Relaxed structures: Ga2S2Te

In Ga2S2Te, one Ga atom in 12 was replaced by Sn or Pb. All runs used one cell of 30 atoms, in which the atoms and the lattice relaxed.

Sn substituting for Ga in Ga2S2Te (I41md), 1 in 12, spin-polarized, relaxed in r2SCAN (VASP):
30
Lattice="0 -7.1312 0 -7.198 0 0.0315 3.6655 -3.5656 -15.5339" pbc="T T T"
Te 3.6 -7.131 -15.52
S -1.796 -3.566 -14.18
S 1.964 -3.566 -14.165
Ga -3.504 -9.123 -13.87
Ga -3.504 -5.14 -13.87
Te -0.201 -7.131 -13.309
S -3.433 -8.893 -11.581
S -3.433 -5.37 -11.581
Ga -1.9 -7.131 -11.406
Sn 1.906 -7.131 -11.274
Te 0.144 -3.566 -10.208
S -1.54 -7.131 -9.108
Ga 0.134 -8.698 -8.588
S 1.877 -7.131 -8.641
Ga 0.134 -5.565 -8.588
Te -3.642 -3.566 -7.64
S -0.038 -5.272 -6.318
S -0.038 -1.859 -6.318
Ga -1.627 -3.566 -6.055
Ga -5.636 -3.566 -6.01
Te -3.614 -7.131 -5.11
S -1.891 -3.566 -3.768
S -5.321 -3.566 -3.738
Ga -3.601 -5.149 -3.487
Ga -3.601 -1.982 -3.487
Te -0.017 -7.131 -2.541
S -3.6 -5.427 -1.205
S -3.6 -1.704 -1.205
Ga -5.196 -7.131 -0.925
Ga -2.005 -7.131 -0.914

Pb substituting for Ga in Ga2S2Te (I41md), 1 in 12, spin-polarized, relaxed in r2SCAN (VASP):
30
Lattice="0 -7.1566 0 -7.2364 0 0.08 3.7904 -3.5783 -15.6015" pbc="T T T"
Te -3.371 -7.157 -15.469
S -1.653 -3.578 -14.226
S 2.135 -3.578 -14.244
Ga -3.359 -9.177 -13.861
Ga -3.359 -5.136 -13.861
Te -0.274 -7.157 -13.449
S -3.317 -8.97 -11.593
S -3.317 -5.343 -11.593
Ga -1.88 -7.157 -11.446
Pb 1.917 -7.157 -11.369
Te 0.183 -3.578 -10.198
S -1.5 -7.157 -9.15
Ga 0.164 -8.722 -8.59
S 1.889 -7.157 -8.634
Ga 0.164 -5.591 -8.59
Te -3.674 -3.578 -7.611
S -0.041 -5.282 -6.321
S -0.041 -1.874 -6.321
Ga -1.634 -3.578 -6.054
Ga -5.671 -3.578 -5.975
Te -3.616 -7.157 -5.089
S -1.888 -3.578 -3.762
S -5.318 -3.578 -3.705
Ga -3.596 -5.165 -3.474
Ga -3.596 -1.991 -3.474
Te 0.026 -7.157 -2.552
S -3.57 -5.455 -1.194
S -3.57 -1.701 -1.194
Ga -5.175 -7.157 -0.901
Ga -1.964 -7.157 -0.921

Pb substituting for Ga in Ga2S2Te (I41md), 1 in 12, spin-polarized, relaxed in PBEsol (GPAW):
30
Lattice="0 -7.1104 0 -7.1633 0 0.0797 3.7525 -3.5552 -15.4917" pbc="T T T"
Te -3.292 -7.11 -15.393
S -1.596 -3.555 -14.078
S 2.08 -3.555 -14.12
Ga -3.325 -9.111 -13.756
Ga -3.325 -5.11 -13.756
Te -0.322 -7.11 -13.423
S -3.328 -8.93 -11.467
S -3.328 -5.291 -11.467
Ga -1.867 -7.11 -11.374
Pb 1.855 -7.11 -11.298
Te 0.187 -3.555 -10.163
S -1.485 -7.11 -9.068
S 1.951 -7.11 -8.571
Ga 0.203 -8.672 -8.536
Ga 0.203 -5.549 -8.536
Te -3.663 -3.555 -7.605
S -0.043 -5.284 -6.253
S -0.043 -1.827 -6.253
Ga -1.632 -3.555 -6.036
Ga -5.615 -3.555 -5.926
Te -3.605 -7.11 -5.104
S -1.835 -3.555 -3.723
S -5.3 -3.555 -3.64
Ga -3.559 -5.142 -3.459
Ga -3.559 -1.969 -3.459
Te 0.04 -7.11 -2.575
S -3.525 -5.387 -1.157
S -3.525 -1.723 -1.157
Ga -5.121 -7.11 -0.885
Ga -1.927 -7.11 -0.924
